Crystal record: CsMgN3O6 (R3)

CsMgN3O6 was built from CsCaN3O6 (R3) by replacing Ca by Mg.

Structure relaxed by r2SCAN in our DFT code. Relaxed separately: the hybrid HSE06 (our DFT code), PBEsol (our DFT code) and the hybrid r2SCAN0+SOC (our DFT code).

Computing times, on virtual CPUs of a shared AMD EPYC server
Method | k-points | One run
r2SCAN (our DFT code) | 5×5×5 | 35 s on 1 CPU
PBEsol (our DFT code) | 5×5×5 | 23 s on 1 CPU
r2SCAN+D4 (our DFT code) | 5×5×5 | 26 s on 1 CPU
r2SCAN-L (VASP) | 5×5×5 | not given
HSE06 (our DFT code) | 3×3×3 | 53 s on 1 CPU
r2SCAN0+SOC (our DFT code) | 3×3×3 | 3.2 min on 4 CPUs
One run is the wall time to compute the 11-atom cell from scratch, at fixed geometry with those k-points, plus any analysis of its bands, orbitals and charges, which differs between methods. Semilocal runs correct the energies, forces and stresses of HSE06 (our DFT code) and r2SCAN0+SOC (our DFT code) for a coarse k-mesh, and a single run's time leaves them out.

r2SCAN0 is a global hybrid on r2SCAN. r2SCAN0 typically makes a semiconductor's gap 0.7 eV too wide. The HSE06 k-mesh is coarse, which can put its gap about 0.05 eV off.

Property | r2SCAN | HSE06 | PBEsol | r2SCAN0+SOC
Band gap (eV) | 3.22 | 4.80 | 2.72 | 5.92
Formation energy (eV/atom) | −0.937 | −0.838 | −0.978 | n/a
Volume per atom (Å³) | 13.58 | 14.10 | 13.45 | 13.44
Mean static permittivity | 6.1 | n/a | 6.7 | n/a
Bulk modulus (GPa) | n/a | 28 | 31 | n/a
Mean electronic permittivity | 2.72 | n/a | 2.93 | n/a
Shear modulus (GPa) | n/a | 15 | 16 | n/a
Debye temperature from elasticity (K) | n/a | 298 | 304 | n/a
Highest TO phonon at Γ (cm⁻¹) | 1422 | 1504 | 1392 | n/a

In r2SCAN the gap is direct; the valence edge is mainly O p and N p; the conduction edge is mainly N p and O p. The machine-learned potential MACE-MPA-0 disagrees on the volume per atom, giving 15.33 Å³.

At 0 K, r2SCAN finds no imaginary vibration at the zone centre.

Trigonal, R3 (No. 146, hexagonal axes), with a = 7.572 Å, c = 9.023 Å
N 9b (0.1990, 0.3943, 0.305)
O 9b (0.2055, 0.2301, 0.305), 9b (0.4288, 0.0754, 0.071)
Mg 3a (0, 0, 0.462)
Cs 3a (0, 0, 0.006)

Mg has 3 N at 2.39 and 3 O at 2.18 Å.